Monoclinic Sn8Se5S3 from first principles

This crystal was modelled from SnS (Pnma) by replacing 62.5% of the S by Se in an ordered pattern.

How was it computed?
We optimised the atoms and lattice with plane-wave rev-vdW-DF2 in VASP, keeping the symmetry. We then ran the hybrid HSE06 (VASP) and r2SCAN (VASP) on the result.

Computing times, on virtual CPUs of a shared server
Method | k-points | One run
rev-vdW-DF2 (VASP) | 4×4×2 | 2.7 min on 4 CPUs
r2SCAN (VASP) | 4×4×2 | 12 min on 2 CPUs
HSE06 (VASP) | 2×2×1 | 2.7 min on 1 CPU
One run is the wall time to compute the 16-atom cell from scratch, at fixed geometry with those k-points, plus any analysis of its bands, orbitals and charges, which differs between methods.

The formation energy's elemental references include the S8 molecule.

Where are the atoms?
The crystal is monoclinic (Cm). Its primitive cell in extended XYZ format, in Å:
16
Lattice="0.0015 4.1406 4.3998 0.0015 -4.1406 4.3998 11.575 0 0.004" pbc="T T T"
Se 4.117 -3.105 4.482
Se 4.117 1.034 4.482
Se 7.483 3.105 4.263
Se 9.92 1.019 2.109
Se 9.921 1.051 6.509
S 7.517 -1.035 4.345
S 1.707 -1.035 6.679
S 1.731 -1.035 2.277
Sn 7.161 1.1 1.715
Sn 7.163 0.97 6.115
Sn 4.319 -1.035 6.977
Sn 4.35 -1.035 2.568
Sn 10.228 3.105 3.991
Sn 10.14 -1.035 4.023
Sn 1.375 -3.107 4.945
Sn 1.375 1.037 4.945

What does the calculation predict?
Property | Method and value
Band gap (eV) | rev-vdW-DF2 gives 0.71, HSE06 gives 1.13, r2SCAN gives 0.84
Formation energy (eV/atom) | rev-vdW-DF2 gives −0.516
Volume per atom (Å³) | rev-vdW-DF2 gives 26.36
Harmonic-mean electron mass (m_e) | rev-vdW-DF2 gives 0.210, r2SCAN gives 0.209

In rev-vdW-DF2 the gap is indirect; the valence edge is mainly Se p and Sn s; the conduction edge is mainly Sn p.

What is known of its stability?
Its rev-vdW-DF2 energy of mixing from SnS and SnSe in the Pnma structure is +6 meV/atom.